Crystal record: Fe3Pd3Co2 (Pmmm)

This crystal was modelled from Fe3Pd3Ni2 (Pmmm) by replacing Ni by Co.

How was it computed?
PBEsol: plane-wave DFT (VASP), gave the structure
SevenNet-0: machine-learned potential, relaxed for itself
TPSS: meta-GGA DFT (VASP), at the PBEsol geometry

Computing times, on virtual CPUs of a shared Intel Xeon server
Method | k-points | One run
PBEsol (VASP) | 11×11×5 | not given
TPSS (VASP) | 11×11×5 | not given
SevenNet-0 | n/a | under 1 s on 1 CPU
PBEsol+DMFT (w2dynamics) | 10×10×6 | 16 min on 16 CPUs
One run is the wall time to compute the 8-atom cell from scratch, at fixed geometry with those k-points, plus any analysis of its bands, orbitals and charges, which differs between methods. DMFT's k-points and times are for primitive cells, which can have fewer atoms, and one run covers its bands and all the iterations of its loop.

The anisotropy is the energy with the spins across an axis, as a mean over such directions, less that with them along it. Here that axis is the orthorhombic axis of 7.29 Å. It is the spin-orbit part alone, with no dipolar or shape energy, for a perfectly ordered crystal at 0 K, from the magnetic force theorem on a finer k-mesh than the one listed (in the first method, 18×17×9). In tests on 17 metals, PBEsol gave the measured sign for 16, but came within a factor of two for only 10. The spins were started parallel, and another order may lie lower.

Where are the atoms?
The crystal is orthorhombic (Pmmm). Its primitive cell in extended XYZ format, in Å:
8
Lattice="3.679 0 0 0 3.7246 0 0 0 7.289" pbc="T T T"
Fe 0 0 0
Fe 0 0 3.644
Fe 1.839 1.862 0
Co 0 1.862 1.716
Co 0 1.862 5.573
Pd 1.839 1.862 3.644
Pd 1.839 0 1.776
Pd 1.839 0 5.513

What is known of its stability?
At 0 K, SevenNet-0 finds it unstable, with imaginary vibration in a supercell of 32 atoms (down to 33i cm⁻¹). In PBEsol it is unstable against its elements.

What does the calculation predict?
Formation energy (eV/atom): PBEsol gives 0.028, SevenNet-0 gives 0.036
Spin moment per atom (μB): PBEsol gives 1.59, TPSS gives 1.61
Volume per atom (Å³): PBEsol gives 12.48, SevenNet-0 gives 13.05
Magnetocrystalline anisotropy (positive for an easy axis), in meV/atom: PBEsol gives 0.031

It has no band gap in PBEsol, and the states at the Fermi level are mainly Co d and Fe d. Dynamical mean-field theory (PBEsol+DMFT in w2dynamics; U = 7.3 eV and J = 0.88 eV on Co d; U = 6.6 eV and J = 0.82 eV on Fe d; U = 5.1 eV and J = 0.7 eV on Pd d) describes the paramagnet at 600 K. Such results depend on U and J. The paramagnet is a bad metal, in which d electrons of Fe scatter too strongly to form quasiparticles, so it has no mass enhancement. It has unscreened d moments of up to 2.7 μB.